LiTi2Te4 (Fd-3m)

LiTi2Te4 was modelled from LiTi2S4 (Fd-3m) by replacing S by Te.

How was it computed?
VASP relaxed the cell in PBEsol, with PBE PAW potentials (Li_sv, Ti_sv, Te), a 520 eV cutoff, Gaussian smearing of 0.1 eV. That geometry also served for TPSS (VASP). A copy was also relaxed with the machine-learned potential MACE-MPA-0 and PBE (Quantum ESPRESSO).

Computing times, on virtual CPUs of a shared server
Method | k-points | One run
PBEsol (VASP) | 5×5×5 | not given
PBE (Quantum ESPRESSO) | 5×5×5 | 3.6 min on 8 CPUs
TPSS (VASP) | 5×5×5 | not given
MACE-MPA-0 | n/a | under 1 s on 1 CPU
One run is the wall time to compute the 14-atom cell from scratch, at fixed geometry with those k-points, plus any analysis of its bands, orbitals and charges, which differs between methods.

The density of states is a broadened average over interpolated bands, and can be 20% or more from the value at the Fermi level itself. The orbitals' densities at the program's own Fermi level add up to more than the PBEsol density of states. Two such values in three are over 10% too low, and some by half. The spins were started parallel, and another order may lie lower.

Where are the atoms?
The crystal is cubic (Fd-3m). Its primitive cell in POSCAR format:
LiTi2Te4
1.0
0 5.689 5.689
5.689 0 5.689
5.689 5.689 0
Li Te Ti
2 8 4
Direct
0.25 0.25 0.25
0 0 0
0.3931 0.869 0.869
0.869 0.869 0.3931
0.869 0.869 0.869
0.8569 0.381 0.381
0.381 0.8569 0.381
0.381 0.381 0.8569
0.869 0.3931 0.869
0.381 0.381 0.381
0.125 0.625 0.625
0.625 0.625 0.125
0.625 0.625 0.625
0.625 0.125 0.625

What does the calculation predict?
Property | PBEsol | MACE-MPA-0 | TPSS | PBE
Formation energy (eV/atom) | −0.693 | −0.748 | n/a | −0.714
Spin moment per atom (μB) | 0.13 | n/a | 0.14 | 0.13
Volume per atom (Å³) | 26.30 | 27.74 | n/a | 27.71
Bulk modulus (GPa) | n/a | 42 | n/a | n/a
Density of states within 0.4 eV of E_F (states/eV per atom) | 0.61 | n/a | 0.56 | 0.61

It has no band gap in PBEsol, and the states at the Fermi level are mainly Ti d.

What is known of its stability?
At 0 K, MACE-MPA-0 finds no imaginary vibration at the zone centre.